Orthorhombic Rb2PbAs2 from first principles

This crystal was modelled from Rb2SnAs2 (Ibam) by replacing Sn by Pb.

Method
The geometry is from HSE06 (our DFT code, 420 eV cutoff) under symmetry constraints. Single-point runs followed with the hybrid DD-r2SCANH (our DFT code). Values from r2SCAN (our DFT code) and the machine-learned potential PET-OMat-S follow a separate relaxation.

Computing times, on virtual CPUs of a shared AMD EPYC server
Method | k-points | One run
HSE06 (our DFT code) | 5×5×5 | 50 s on 8 CPUs
r2SCAN (our DFT code) | 5×5×5 | 91 s on 1 CPU
DD-r2SCANH (our DFT code) | 3×3×3 | 78 s on 2 CPUs
PET-OMat-S | n/a | under 1 s on 1 CPU
One run is the wall time to compute the 10-atom cell from scratch, at fixed geometry with those k-points, plus any analysis of its bands, orbitals and charges, which differs between methods. One run of DD-r2SCANH (our DFT code) leaves out the run for its permittivity.

Spin-orbit coupling is left out of the properties listed below, though the crystal holds Pb. DD-r2SCANH is a dielectric-dependent global hybrid on r2SCAN, whose share of exact exchange is 1/ε∞. By the cell's electronic permittivity in r2SCAN, 1/ε∞ is 14.9%.

Structure
The crystal is orthorhombic (Ibam). Its primitive cell in fractional coordinates:
a, b, c = 8.803, 8.803, 8.803 Å; α, β, γ = 128.92°, 72.98°, 131.64°
As 0.6049 0.6846 0.2895
As 0.3951 0.3154 0.7105
As 0.8951 0.1846 0.0798
As 0.1049 0.8154 0.9202
Rb 0.8562 0.6601 0.5163
Rb 0.1438 0.3399 0.4837
Rb 0.6438 0.1601 0.8039
Rb 0.3562 0.8399 0.1961
Pb 0.75 0.75 0
Pb 0.25 0.25 0

Properties
Property | Method and value
Band gap (eV) | HSE06 gives 1.16, r2SCAN gives 0.84, DD-r2SCANH gives 1.49
Formation energy (eV/atom) | HSE06 gives −0.332, r2SCAN gives −0.420, PET-OMat-S gives −0.264
Volume per atom (Å³) | HSE06 gives 38.73, r2SCAN gives 38.50, PET-OMat-S gives 39.98
Bulk modulus (GPa) | PET-OMat-S gives 15
Harmonic-mean electron mass (m_e) | r2SCAN gives 0.189
Harmonic-mean hole mass (m_e) | r2SCAN gives 1.30
Shear modulus (GPa) | PET-OMat-S gives 4
Debye temperature from elasticity (K) | PET-OMat-S gives 98

Local-orbital optB88-vdW in the program CP2K disagrees on the band gap, giving 0.35 eV.

Stability
At 0 K, HSE06 finds no imaginary vibration at the zone centre.